Relaxed structures: HgZn2Te3

One point defect at a time was put into HgZn2Te3: Te vacancy (site 4 of 6); Hg vacancy (site 1 of 2). The perfect cell has 36 atoms. Its lattice was held, and the atoms relaxed.

A neutral Te vacancy (site 4 of 6) in HgZn2Te3 (Cm), 36-atom cell, relaxed in r2SCAN:
35
Lattice="8.2349 -6.6099 0.0063 8.2349 6.6099 0.0063 -2.8918 0 10.1595" pbc="T T T"
Hg 4.464 0.035 0.641
Hg 12.699 2.168 0.647
Hg 12.752 -2.203 0.936
Zn 8.793 -4.469 1.169
Zn 8.793 0.062 1.169
Te 1.84 -0.109 1.67
Te 10.075 2.312 1.676
Te 10.08 -2.203 1.769
Te 6.712 4.407 2.543
Te 6.542 -4.453 2.575
Te 6.542 0.046 2.575
Zn 6.243 -2.203 3.967
Zn 14.493 -0.085 4.047
Zn 6.258 2.288 4.041
Hg 2.142 -0.142 4.498
Hg 10.377 2.345 4.504
Hg 10.478 -2.203 4.603
Te 12.07 0.064 5.163
Te 3.835 2.14 5.156
Te 3.935 -2.203 5.275
Te 8.028 -2.203 5.932
Te -0.229 -0.111 6.037
Te 8.006 2.315 6.044
Zn 7.959 -4.444 7.375
Zn 7.959 0.037 7.375
Zn 12.09 0.561 7.682
Zn 3.855 1.642 7.676
Zn 7.747 4.407 7.818
Zn 4.291 -2.203 7.906
Te 5.597 -4.401 8.663
Te 5.597 -0.005 8.663
Te 1.773 2.271 9.05
Te 1.938 -2.203 9.07
Te 10.008 -0.068 9.056
Zn 6.743 4.407 10.039

A neutral Te vacancy (site 4 of 6) in HgZn2Te3 (Cm), 36-atom cell, relaxed in PBEsol:
35
Lattice="8.1541 -6.566 0.0014 8.1541 6.566 0.0014 -2.8693 0 10.0659" pbc="T T T"
Hg 4.398 0.023 0.644
Hg 12.552 2.166 0.645
Hg 12.668 -2.189 0.857
Zn 8.717 -4.43 1.167
Zn 8.717 0.053 1.167
Te 10.012 -2.189 1.739
Te 1.798 -0.122 1.67
Te 9.953 2.31 1.672
Te 6.471 -4.42 2.546
Te 6.471 0.043 2.546
Te 6.687 4.377 2.49
Zn 6.176 -2.189 3.926
Zn 14.356 -0.089 3.982
Zn 6.202 2.278 3.98
Hg 10.374 -2.189 4.542
Hg 2.13 -0.13 4.474
Hg 10.284 2.318 4.475
Te 11.948 0.061 5.092
Te 3.794 2.127 5.091
Te 3.888 -2.189 5.231
Te 7.948 -2.189 5.873
Te -0.235 -0.116 5.984
Te 7.919 2.305 5.986
Zn 7.866 -4.414 7.297
Zn 7.866 0.037 7.297
Zn 11.974 0.552 7.602
Zn 3.82 1.636 7.601
Zn 7.661 4.377 7.729
Zn 4.242 -2.189 7.838
Te 5.54 -4.366 8.59
Te 5.54 -0.011 8.59
Te 1.896 -2.189 8.99
Te 9.894 -0.05 8.973
Te 1.74 2.239 8.972
Zn 6.652 4.377 9.943

A neutral Te vacancy (site 4 of 6) in HgZn2Te3 (Cm), 36-atom cell, relaxed in r2SCAN+D4:
35
Lattice="8.1947 -6.5816 0.0101 8.1947 6.5816 0.0101 -2.873 0 10.1141" pbc="T T T"
Hg 4.444 0.035 0.637
Hg 12.639 2.159 0.647
Hg 12.698 -2.194 0.943
Zn 8.754 -4.45 1.168
Zn 8.754 0.063 1.168
Te 1.83 -0.112 1.666
Te 10.025 2.306 1.676
Te 10.035 -2.194 1.763
Te 6.71 4.388 2.518
Te 6.513 -4.432 2.565
Te 6.513 0.044 2.565
Zn 6.212 -2.194 3.95
Zn 14.434 -0.087 4.027
Zn 6.239 2.281 4.017
Hg 2.131 -0.141 4.486
Hg 10.325 2.334 4.496
Hg 10.427 -2.194 4.586
Te 12.019 0.061 5.138
Te 3.824 2.132 5.127
Te 3.919 -2.194 5.257
Te 7.988 -2.194 5.91
Te -0.232 -0.113 6.018
Te 7.963 2.307 6.028
Zn 7.926 -4.422 7.35
Zn 7.926 0.034 7.35
Zn 3.856 1.652 7.643
Zn 12.051 0.542 7.653
Zn 7.674 4.388 7.795
Zn 4.267 -2.194 7.877
Te 5.575 -4.382 8.631
Te 5.575 -0.006 8.631
Te 1.914 -2.194 9.022
Te 9.971 -0.075 9.021
Te 1.777 2.269 9.011
Zn 6.669 4.388 10.01

A neutral Hg vacancy (site 1 of 2) in HgZn2Te3 (Cm), 36-atom cell, spin-polarized, relaxed in r2SCAN:
35
Lattice="8.2349 -6.6099 0.0063 8.2349 6.6099 0.0063 -2.8918 0 10.1595" pbc="T T T"
Hg 4.427 0.149 0.513
Hg 12.662 2.054 0.519
Zn 8.785 -4.307 1.154
Zn 8.785 -0.099 1.154
Zn 8.708 4.407 1.184
Te 10.307 -2.203 1.585
Te 1.86 0.026 1.747
Te 10.095 2.178 1.753
Te 6.387 4.407 2.403
Te 6.482 -4.424 2.504
Te 6.482 0.017 2.504
Zn 6.223 -2.203 3.965
Zn 14.516 -0.08 3.966
Zn 6.281 2.283 3.96
Hg 10.472 -2.203 4.345
Hg 2.345 0.052 4.531
Hg 10.58 2.151 4.538
Te 3.913 -2.203 5.26
Te 12.176 -0.056 5.27
Te 3.941 2.259 5.263
Te 8.077 -2.203 5.865
Te -0.129 0.009 5.909
Te 8.106 2.195 5.915
Zn 7.96 -4.388 7.427
Zn 7.96 -0.019 7.427
Zn 7.933 4.407 7.406
Zn 4.229 -2.203 7.891
Zn 12.37 -0.024 7.92
Zn 4.135 2.227 7.914
Te 5.531 -4.423 8.637
Te 5.531 0.016 8.637
Te 5.564 4.407 8.654
Te 1.799 -2.203 9.032
Te 10.007 -0.267 9.092
Te 1.772 2.47 9.086

A neutral Hg vacancy (site 1 of 2) in HgZn2Te3 (Cm), 36-atom cell, spin-polarized, relaxed in PBEsol:
35
Lattice="8.1541 -6.566 0.0014 8.1541 6.566 0.0014 -2.8693 0 10.0659" pbc="T T T"
Hg 4.381 0.147 0.497
Hg 12.535 2.042 0.498
Zn 8.705 -4.269 1.138
Zn 8.705 -0.108 1.138
Zn 8.609 4.377 1.168
Te 10.245 -2.189 1.549
Te 1.837 0.026 1.725
Te 9.991 2.163 1.726
Te 6.28 4.377 2.345
Te 6.416 -4.398 2.471
Te 6.416 0.02 2.471
Zn 6.157 -2.189 3.915
Zn 14.375 -0.084 3.914
Zn 6.221 2.273 3.913
Hg 10.379 -2.189 4.301
Hg 2.322 0.053 4.483
Hg 10.476 2.136 4.485
Te 3.866 -2.189 5.203
Te 12.052 -0.056 5.214
Te 3.898 2.245 5.213
Te 8 -2.189 5.802
Te -0.126 0.013 5.855
Te 8.028 2.176 5.856
Zn 7.856 4.377 7.328
Zn 7.885 -4.354 7.361
Zn 7.885 -0.023 7.361
Zn 4.187 -2.189 7.815
Zn 4.077 2.218 7.849
Zn 12.231 -0.029 7.85
Te 5.47 -4.396 8.551
Te 5.47 0.019 8.551
Te 5.504 4.377 8.566
Te 1.78 -2.189 8.952
Te 9.897 -0.31 9.042
Te 1.743 2.499 9.041

A neutral Hg vacancy (site 1 of 2) in HgZn2Te3 (Cm), 36-atom cell, spin-polarized, relaxed in r2SCAN+D4:
35
Lattice="8.1947 -6.5816 0.0101 8.1947 6.5816 0.0101 -2.873 0 10.1141" pbc="T T T"
Hg 4.409 0.151 0.511
Hg 12.604 2.043 0.521
Zn 8.75 -4.285 1.152
Zn 8.75 -0.103 1.152
Zn 8.658 4.388 1.181
Te 10.281 -2.194 1.571
Te 1.851 0.023 1.738
Te 10.045 2.171 1.748
Te 6.335 4.388 2.379
Te 6.456 -4.404 2.495
Te 6.456 0.017 2.495
Zn 6.193 -2.194 3.948
Zn 6.252 2.276 3.941
Zn 14.446 -0.082 3.951
Hg 10.421 -2.194 4.326
Hg 2.334 0.054 4.512
Hg 10.529 2.14 4.522
Te 3.895 -2.194 5.239
Te 3.924 2.251 5.245
Te 12.119 -0.058 5.255
Te 8.039 -2.194 5.844
Te -0.128 0.009 5.883
Te 8.067 2.184 5.894
Zn 7.926 -4.369 7.403
Zn 7.926 -0.019 7.403
Zn 7.9 4.388 7.377
Zn 4.214 -2.194 7.86
Zn 12.309 -0.026 7.897
Zn 4.115 2.22 7.887
Te 5.507 -4.406 8.603
Te 5.507 0.018 8.603
Te 5.542 4.388 8.619
Te 1.796 -2.194 8.995
Te 9.959 -0.284 9.071
Te 1.764 2.478 9.061
